Computed properties of LaNiCoGe2 (I-4m2)

This crystal was modelled from LaCuCoGe2 (I-4m2; itself made from LaCo2Si2 by substitution) by replacing Cu by Ni.

Method
Structure relaxed by PBEsol in the program VASP. Relaxed separately: the machine-learned potential PET-OMat-S.

Computing times, on virtual CPUs of a shared server
Method | k-points | One run
PBEsol (VASP) | 9×9×9 | 3.4 min on 2 CPUs
PET-OMat-S | n/a | under 1 s on 1 CPU
One run is the wall time to compute the 5-atom cell from scratch, at fixed geometry with those k-points, plus any analysis of its bands, orbitals and charges, which differs between methods.

The density of states is a broadened average over interpolated bands, and can be 20% or more from the value at the Fermi level itself. Bulk LaNiCoGe2 was computed with parallel spins. At its relaxed geometry under PBEsol, one antiparallel start ends within 15 meV per magnetic atom, so the true order is left open.

Structure
Tetragonal, I-4m2 (No. 119), with a = 4.100 Å, c = 9.996 Å
Co 2c (0, 1/2, 1/4)
Ni 2d (1/2, 0, 1/4)
Ge 4e (0, 0, 0.366)
La 2a (0, 0, 0)

Properties
Property | Method and value
Formation energy (eV/atom) | PBEsol gives −0.669, PET-OMat-S gives −0.624
Spin moment per atom (μB) | PBEsol gives 0.25
Volume per atom (Å³) | PBEsol gives 16.80, PET-OMat-S gives 17.48
Bulk modulus (GPa) | PET-OMat-S gives 103
Density of states at E_F (states/eV per atom) | PBEsol gives 0.75

It has no band gap in PBEsol.

Stability
At 0 K, PET-OMat-S finds no imaginary vibration in a supercell of 40 atoms.